Crystal record: In5N3Sb2 (R3m)

This crystal was derived from In5N3P2 (R3m; itself made from InN by substitution) by replacing P by Sb.

We optimised the atoms and lattice with plane-wave r2SCAN in VASP, keeping the symmetry. For comparison we relaxed it with PBEsol (VASP) and the machine-learned potential MACE-MPA-0.

Computing times, on virtual CPUs of a shared AMD EPYC server
Method | k-points | One run
r2SCAN (VASP) | 9×9×9 | 4.1 min on 16 CPUs
PBEsol (VASP) | 9×9×9 | 3.2 min on 8 CPUs
HSE06 (VASP) | 5×5×5 | 2.1 h on 16 CPUs
MACE-MPA-0 | n/a | under 1 s on 1 CPU
One run is the wall time to compute the 10-atom cell from scratch, at fixed geometry with those k-points, plus any analysis of its bands, orbitals and charges, which differs between methods.

An atom moved by 1.1 Å as the cell relaxed, so its bonds may not be those that it was built with. The cell's proportions changed by 38% as it relaxed. A machine-learned potential finds that this structure, once disturbed, distorts and gains at least 42 meV per atom. The density of states is a broadened average over interpolated bands, and can be 20% or more from the value at the Fermi level itself.

The crystal is trigonal (R3m). Its primitive cell in extended XYZ format, in Å:
10
Lattice="1.725 2.9879 0 -1.725 2.9879 0 0 -1.9919 20.713" pbc="T T T"
N 0 3.984 18.873
N 0 3.984 4.033
N 0 1.992 1.099
Sb 0 1.992 15.175
Sb 0 0 8.95
In 0 0 0.316
In 0 1.992 18.061
In 0 0 12.044
In 0 3.984 6.225
In 0 1.992 3.254

At 0 K, MACE-MPA-0 finds almost no stiffness against one strain. In r2SCAN it is unstable against its elements.

Method | Formation energy (eV/atom) | Volume per atom (Å³) | Density of states at E_F (states/eV per atom)
r2SCAN | 0.068 | 21.35 | 0.28
PBEsol | 0.108 | 20.78 | 0.31
MACE-MPA-0 | 0.139 | 21.75 | n/a

It has no band gap in r2SCAN. With 12×12×12 k-points in place of 9×9×9, r2SCAN gives a density of states at E_F of 0.34 states/eV per atom.